Relaxed structures: CaCl2

Films of CaCl2 with (010) faces were cut to different thicknesses. Each has the bulk's composition, and bare surfaces. The in-plane lattice was held at the bulk's, and all atoms relaxed.

The (010) surface of CaCl2 (Pnnm), 6.5 Å film, relaxed in r2SCAN (VASP):
6
Lattice="6.352 0 0 0 4.1643 0 0 0 18.6455" pbc="T T F"
Cl 1.869 0 6.563
Ca 2.979 2.082 7.786
Cl 4.68 0 8.601
Cl 1.504 2.082 10.044
Ca 6.155 0 10.86
Cl 5.045 2.082 12.083

The (010) surface of CaCl2 (Pnnm), 6.5 Å film, relaxed in PBE (Quantum ESPRESSO):
6
Lattice="6.3929 0 0 0 4.1897 0 0 0 18.6455" pbc="T T F"
Cl 1.94 0 6.504
Ca 2.972 2.095 7.775
Cl 4.678 0 8.62
Cl 1.481 2.095 10.026
Ca 6.168 0 10.87
Cl 5.136 2.095 12.142

The (010) surface of CaCl2 (Pnnm), 9.7 Å film, relaxed in r2SCAN (VASP):
9
Lattice="6.352 0 0 0 4.1643 0 0 0 21.8951" pbc="T T F"
Cl 2.077 0 6.528
Ca 3.144 2.082 7.79
Cl 4.785 0 8.702
Cl 1.506 2.082 9.957
Ca 0 0 10.948
Cl 4.846 2.082 11.938
Cl 1.567 0 13.193
Ca 3.208 2.082 14.106
Cl 4.275 0 15.367

The (010) surface of CaCl2 (Pnnm), 9.7 Å film, relaxed in PBE (Quantum ESPRESSO):
9
Lattice="6.3929 0 0 0 4.1897 0 0 0 21.8951" pbc="T T F"
Cl 2.186 0 6.437
Ca 3.157 2.095 7.757
Cl 4.781 0 8.721
Cl 1.471 2.095 9.899
Ca 0 0 10.948
Cl 4.922 2.095 11.996
Cl 1.612 0 13.174
Ca 3.236 2.095 14.138
Cl 4.207 0 15.458

The (010) surface of CaCl2 (Pnnm), 13.0 Å film, relaxed in r2SCAN (VASP):
12
Lattice="6.352 0 0 0 4.1643 0 0 0 25.1448" pbc="T T F"
Cl 2.008 0 6.528
Ca 3.06 2.082 7.801
Cl 4.687 0 8.738
Cl 1.407 2.082 9.954
Ca 6.268 0 10.968
Cl 4.802 2.082 12.004
Cl 1.626 0 13.141
Ca 3.092 2.082 14.177
Cl 4.583 0 15.191
Cl 1.511 2.082 16.407
Ca 6.236 0 17.344
Cl 5.184 2.082 18.617

The (010) surface of CaCl2 (Pnnm), 13.0 Å film, relaxed in PBE (Quantum ESPRESSO):
12
Lattice="6.3929 0 0 0 4.1897 0 0 0 25.1448" pbc="T T F"
Cl 2.108 0 6.421
Ca 3.061 2.095 7.752
Cl 4.67 0 8.742
Cl 1.356 2.095 9.874
Ca 6.296 0 10.95
Cl 4.883 2.095 12.053
Cl 1.687 0 13.092
Ca 3.1 2.095 14.195
Cl 4.553 0 15.27
Cl 1.474 2.095 16.402
Ca 6.257 0 17.392
Cl 5.304 2.095 18.724

The (010) surface of CaCl2 (Pnnm), 16.2 Å film, relaxed in r2SCAN (VASP):
15
Lattice="6.352 0 0 0 4.1643 0 0 0 28.3944" pbc="T T F"
Cl 2.095 0 6.533
Ca 3.138 2.082 7.812
Cl 4.758 0 8.764
Cl 1.481 2.082 9.961
Ca 6.35 0 10.986
Cl 4.897 2.082 12.04
Cl 1.725 0 13.14
Ca 3.176 2.082 14.197
Cl 4.627 0 15.254
Cl 1.455 2.082 16.355
Ca 0.002 0 17.409
Cl 4.871 2.082 18.434
Cl 1.594 0 19.631
Ca 3.214 2.082 20.582
Cl 4.257 0 21.862

The (010) surface of CaCl2 (Pnnm), 16.2 Å film, relaxed in PBE (Quantum ESPRESSO):
15
Lattice="6.3929 0 0 0 4.1897 0 0 0 28.3944" pbc="T T F"
Cl 2.211 0 6.399
Ca 3.149 2.095 7.741
Cl 4.744 0 8.755
Cl 1.431 2.095 9.851
Ca 6.389 0 10.949
Cl 4.996 2.095 12.079
Cl 1.806 0 13.063
Ca 3.196 2.095 14.197
Cl 4.586 0 15.332
Cl 1.397 2.095 16.316
Ca 0.004 0 17.445
Cl 4.962 2.095 18.544
Cl 1.649 0 19.64
Ca 3.244 2.095 20.654
Cl 4.182 0 21.996
